Relaxed structures: NiMn

In NiMn, one Mn atom in 16 was replaced by Al, Ge or As. All runs used one cell of 32 atoms, in which the atoms and the lattice relaxed.

Al substituting for Mn in NiMn (Pm-3m), 1 in 16, spin-polarized, relaxed in r2SCAN:
{"group": "Fm-3m", "cell": {"a": 11.668}, "sites": [["Al", "4a", 0, 0, 0], ["Mn", "4b", 0, 0, 0.5], ["Mn", "8c", 0.25, 0.25, 0.25], ["Mn", "24d", 0, 0.25, 0.25], ["Mn", "24e", 0, 0, 0.2492], ["Ni", "32f", 0.1248, 0.1248, 0.1248], ["Ni", "32f", 0.1248, 0.1248, 0.3752]]}

Al substituting for Mn in NiMn (Pm-3m), 1 in 16, spin-polarized, relaxed in PBEsol:
{"group": "Fm-3m", "cell": {"a": 11.465}, "sites": [["Al", "4a", 0, 0, 0], ["Mn", "4b", 0, 0, 0.5], ["Mn", "8c", 0.25, 0.25, 0.25], ["Mn", "24d", 0, 0.25, 0.25], ["Mn", "24e", 0, 0, 0.2491], ["Ni", "32f", 0.1248, 0.1248, 0.3752], ["Ni", "32f", 0.1255, 0.1255, 0.1255]]}

Ge substituting for Mn in NiMn (Pm-3m), 1 in 16, spin-polarized, relaxed in r2SCAN:
{"group": "Fm-3m", "cell": {"a": 11.674}, "sites": [["Ge", "4a", 0, 0, 0], ["Mn", "4b", 0, 0, 0.5], ["Mn", "8c", 0.25, 0.25, 0.25], ["Mn", "24d", 0, 0.25, 0.25], ["Mn", "24e", 0, 0, 0.2506], ["Ni", "32f", 0.1244, 0.1244, 0.1244], ["Ni", "32f", 0.125, 0.125, 0.375]]}

Ge substituting for Mn in NiMn (Pm-3m), 1 in 16, spin-polarized, relaxed in PBEsol:
{"group": "Fm-3m", "cell": {"a": 11.474}, "sites": [["Ge", "4a", 0, 0, 0], ["Mn", "4b", 0, 0, 0.5], ["Mn", "8c", 0.25, 0.25, 0.25], ["Mn", "24d", 0, 0.25, 0.25], ["Mn", "24e", 0, 0, 0.2505], ["Ni", "32f", 0.1249, 0.1249, 0.1249], ["Ni", "32f", 0.125, 0.125, 0.375]]}

As substituting for Mn in NiMn (Pm-3m), 1 in 16, spin-polarized, relaxed in r2SCAN:
{"group": "Fm-3m", "cell": {"a": 11.682}, "sites": [["As", "4a", 0, 0, 0], ["Mn", "4b", 0, 0, 0.5], ["Mn", "8c", 0.25, 0.25, 0.25], ["Mn", "24d", 0, 0.25, 0.25], ["Mn", "24e", 0, 0, 0.2519], ["Ni", "32f", 0.1242, 0.1242, 0.1242], ["Ni", "32f", 0.1251, 0.1251, 0.3749]]}

As substituting for Mn in NiMn (Pm-3m), 1 in 16, spin-polarized, relaxed in PBEsol:
{"group": "Fm-3m", "cell": {"a": 11.482}, "sites": [["As", "4a", 0, 0, 0], ["Mn", "4b", 0, 0, 0.5], ["Mn", "8c", 0.25, 0.25, 0.25], ["Mn", "24d", 0, 0.25, 0.25], ["Mn", "24e", 0, 0, 0.252], ["Ni", "32f", 0.1246, 0.1246, 0.1246], ["Ni", "32f", 0.1251, 0.1251, 0.3749]]}
